Trigonal Sn4As7N from first principles

This crystal was modelled from SiN2 (Pa-3) by replacing 87.5% of the N by As in an ordered pattern, then replacing Si by Sn.

Method
Our DFT code relaxed the cell in r2SCAN, with our DFT code's soft PAW datasets, plane waves to 500 eV, Gaussian smearing of 0.1 eV. A copy was also relaxed with the hybrid HSE06 (our DFT code) and PBEsol (our DFT code).

Computing times, on virtual CPUs of a shared AMD EPYC server
Method | k-points | One run
r2SCAN (our DFT code) | 6×6×6 | 3.5 min on 1 CPU
PBEsol (our DFT code) | 6×6×6 | 2.3 min on 1 CPU
r2SCAN+rVV10 (our DFT code) | 6×6×6 | 1.7 min on 1 CPU
HSE06 (our DFT code) | 6×6×6 | 2.4 min on 12 CPUs
HSEsol (our DFT code) | 6×6×6 | 2.2 min on 12 CPUs
One run is the wall time to compute the 12-atom cell from scratch, at fixed geometry with those k-points, plus any analysis of its bands, orbitals and charges, which differs between methods.

A machine-learned potential finds that this structure, once disturbed, distorts and gains at least 12 meV per atom. HSE06 tends to make a metal's bands too wide and its moments too large, so a GGA is often nearer to measurement. The density of states is a broadened average over interpolated bands, and can be 20% or more from the value at the Fermi level itself.

Structure
Trigonal, R3 (No. 146, hexagonal axes), with a = 9.084 Å, c = 11.366 Å
N 3a (0, 0, 0.4112)
As 3a (0, 0, 0.5802), 9b (0.3987, 0.0911, 0.1985), 9b (0.2565, 0.2362, 0.1316)
Sn 3a (0, 0, 0.9919), 9b (0.0481, 0.5225, 0.0088)

Properties
Formation energy (eV/atom): r2SCAN gives 0.121, HSE06 gives 0.171, PBEsol gives 0.118
Volume per atom (Å³): r2SCAN gives 22.57, HSE06 gives 22.21, PBEsol gives 22.29
Density of states within 0.4 eV of E_F (states/eV per atom): r2SCAN gives 0.31, HSE06 gives 0.24, PBEsol gives 0.36
Highest phonon at Γ (cm⁻¹): r2SCAN gives 460, PBEsol gives 464

It has no band gap in r2SCAN. It has none in HSE06 or HSEsol either. VdW-DF2 in the program VASP disagrees on the volume per atom, giving 27.56 Å³.

Stability
At 0 K, r2SCAN finds no imaginary vibration at the zone centre, though PBEsol finds it unstable against strain. In r2SCAN it is unstable against its elements.